Relaxed structures: FeNiS4

A uniaxial stress strained FeNiS4 along [100]. Positive strain is tensile. Indices refer to the conventional cell of the ordered crystal (P2/m). The atoms and the rest of the lattice relaxed, so that the only stress is the imposed one.

FeNiS4 (P2/m), -1% uniaxial strain along [100], relaxed in LDA (VASP):
{"group": "P2/m", "cell": {"a": 4.401, "b": 3.401, "c": 5.371, "beta": 91.28}, "sites": [["Fe", "1h", 0.5, 0.5, 0.5], ["Ni", "1a", 0, 0, 0], ["S", "2m", 0.2047, 0, 0.3852], ["S", "2n", 0.3108, 0.5, 0.8759]]}

FeNiS4 (P2/m), -0.5% uniaxial strain along [100], relaxed in LDA (VASP):
{"group": "P2/m", "cell": {"a": 4.423, "b": 3.394, "c": 5.367, "beta": 91.3}, "sites": [["Fe", "1h", 0.5, 0.5, 0.5], ["Ni", "1a", 0, 0, 0], ["S", "2m", 0.2047, 0, 0.3851], ["S", "2n", 0.3113, 0.5, 0.8761]]}

FeNiS4 (P2/m), +0.5% uniaxial strain along [100], relaxed in LDA (VASP):
{"group": "P2/m", "cell": {"a": 4.467, "b": 3.381, "c": 5.358, "beta": 91.36}, "sites": [["Fe", "1h", 0.5, 0.5, 0.5], ["Ni", "1a", 0, 0, 0], ["S", "2m", 0.2048, 0, 0.385], ["S", "2n", 0.3121, 0.5, 0.8766]]}

FeNiS4 (P2/m), +1% uniaxial strain along [100], relaxed in LDA (VASP):
{"group": "P2/m", "cell": {"a": 4.49, "b": 3.374, "c": 5.355, "beta": 91.39}, "sites": [["Fe", "1h", 0.5, 0.5, 0.5], ["Ni", "1a", 0, 0, 0], ["S", "2m", 0.2049, 0, 0.3849], ["S", "2n", 0.3125, 0.5, 0.8768]]}

FeNiS4 (P2/m), +1% uniaxial strain along [100], other dimensions held, relaxed in LDA (VASP):
{"group": "P2/m", "cell": {"a": 4.49, "b": 3.387, "c": 5.362, "beta": 91.35}, "sites": [["Fe", "1h", 0.5, 0.5, 0.5], ["Ni", "1a", 0, 0, 0], ["S", "2m", 0.2052, 0, 0.3849], ["S", "2n", 0.3123, 0.5, 0.8768]]}
